Crystal record: TiTa2W5 (I4/mmm)

The starting structure is a calculated one from the Alexandria database (agm005833195).

Structure relaxed by r2SCAN in our DFT code. Relaxed separately: PBEsol (our DFT code).

Computing times, on virtual CPUs of a shared AMD EPYC server
Method | k-points | One run
r2SCAN (our DFT code) | 8×8×8 | 57 s on 1 CPU
PBEsol (our DFT code) | 8×8×8 | 31 s on 1 CPU
mBEEF (VASP) | 8×8×8 | not given
r2SCAN+SOC (our DFT code) | 8×8×8 | 63 s on 2 CPUs
HSE06 (our DFT code) | 7×7×7 | 40 s on 8 CPUs
HISS+SOC (our DFT code) | 7×7×7 | 4.7 min on 16 CPUs
One run is the wall time to compute the 8-atom cell from scratch, at fixed geometry with those k-points, plus any analysis of its bands, orbitals and charges, which differs between methods.

The resistivity is only the part that phonons cause in a perfect, ordered crystal, by the Boltzmann equation with harmonic phonons and no thermal expansion. In tests, half of 74 compounds measured 1.1 to 2 times r2SCAN's value, or 1.2 to 2.1 times PBEsol's, in part from their defects. A quarter measured more, carbides often several times as much, and a few about a third less than was computed. Spin-orbit coupling is left out, and can matter with Ta or W: in tests with Ta, W, Re, Ir and Pt, leaving it out put the resistivity 4 to 36% low. The mean over directions is the inverse of the mean conductivity, and is near a polycrystal's value.

The crystal is tetragonal (I4/mmm). Its primitive cell in JSON:
{"lattice_angstrom": [[-3.1912, 3.1912, 3.1988], [3.1912, -3.1912, 3.1988], [3.1912, 3.1912, -3.1988]], "species": ["Ti", "Ta", "Ta", "W", "W", "W", "W", "W"], "fractional": [[0.0, 0.0, 0.0], [0.5, 0.0, 0.5], [0.0, 0.5, 0.5], [0.5, 0.5, 0.0], [0.5, 0.5, 0.5], [0.5, 0.0, 0.0], [0.0, 0.0, 0.5], [0.0, 0.5, 0.0]]}

Property | r2SCAN | PBEsol
Formation energy (eV/atom) | −0.054 | −0.071
Volume per atom (Å³) | 16.29 | 16.02
Resistivity from phonons at 300 K (mean over directions), in μΩ cm | 9.6 | 7.5
Bulk modulus (GPa) | n/a | 265

It has no band gap in r2SCAN. It has none in HSE06 or HISS+SOC either.

At 0 K, r2SCAN finds no imaginary vibration in a supercell of 64 atoms.